Crystal record: TiZrIn (P63/mmc)

This crystal was built from ScZrIn (P63/mmc) by replacing Sc by Ti.

How was it computed?
Our DFT code relaxed the cell in r2SCAN, with our DFT code's soft PAW datasets, plane waves to 500 eV, Gaussian smearing of 0.1 eV. A copy was also relaxed with the hybrid HSE06 (our DFT code).

Computing times, on virtual CPUs of a shared AMD EPYC server
Method | k-points | One run
r2SCAN (our DFT code) | 9×9×6 | 32 s on 1 CPU
r2SCAN (our DFT code, second run) | 9×9×6 | 25 s on 1 CPU
MS1 (VASP) | 9×9×6 | not given
HSE06 (our DFT code) | 7×7×5 | 31 s on 4 CPUs
One run is the wall time to compute the 6-atom cell from scratch, at fixed geometry with those k-points, plus any analysis of its bands, orbitals and charges, which differs between methods.

The plasma energy is the unscreened one, from the bands' slopes on the Fermi surface, which was sampled on a fine grid of its own, and not on the k-mesh. It is not the plasmon's energy, which is shifted by transitions between bands. Among metals that have been measured, Drude fits to optical data mostly come within 10% of such values for simple and noble metals. They are up to about 40% lower for transition metals and their compounds, and lower still for strongly correlated ones. The mean over directions is a root mean square, and can be far from the value in any one direction: here the values in the basal plane and along c differ by a factor of up to 1.7. The product ρλ of resistivity and mean free path follows from the Fermi surface alone, which was sampled on a fine grid of its own, and not on the k-mesh. It assumes one mean free path λ for all electrons, and gives neither ρ nor λ by itself. The smaller it is, the less resistivity a thin film's or wire's surfaces add. As a guide to real films it is rough: among metals that have been measured, fits to resistivity against thickness match it for some, and are larger for most, at times tenfold. The mean over directions is a harmonic one, and can be far from the value in any one direction: here the values in the basal plane and along c differ by a factor of up to 2.3. HSE06 tends to make a metal's bands too wide and its moments too large, so a GGA is often nearer to measurement.

What does the calculation predict?
Formation energy (eV/atom): r2SCAN gives −0.289, HSE06 gives −0.236
Volume per atom (Å³): r2SCAN gives 20.30, HSE06 gives 20.20
Drude plasma energy (mean over directions), in eV: r2SCAN gives 3.56
Resistivity times mean free path, ρλ (mean over directions), in 10⁻¹⁶ Ω m²: r2SCAN gives 12.1

It has no band gap in r2SCAN, and the states at the Fermi level are mainly Ti d and Zr d. It has none in HSE06 either.

What is known of its stability?
At 0 K, PBEsol in our DFT code finds no imaginary vibration in a supercell of 48 atoms.

Where are the atoms?
The crystal is hexagonal, P63/mmc (No. 194), with a = 4.863 Å, c = 5.947 Å. Its sites are Ti 2c (1/3, 2/3, 1/4); Zr 2a (0, 0, 0); In 2d (2/3, 1/3, 1/4).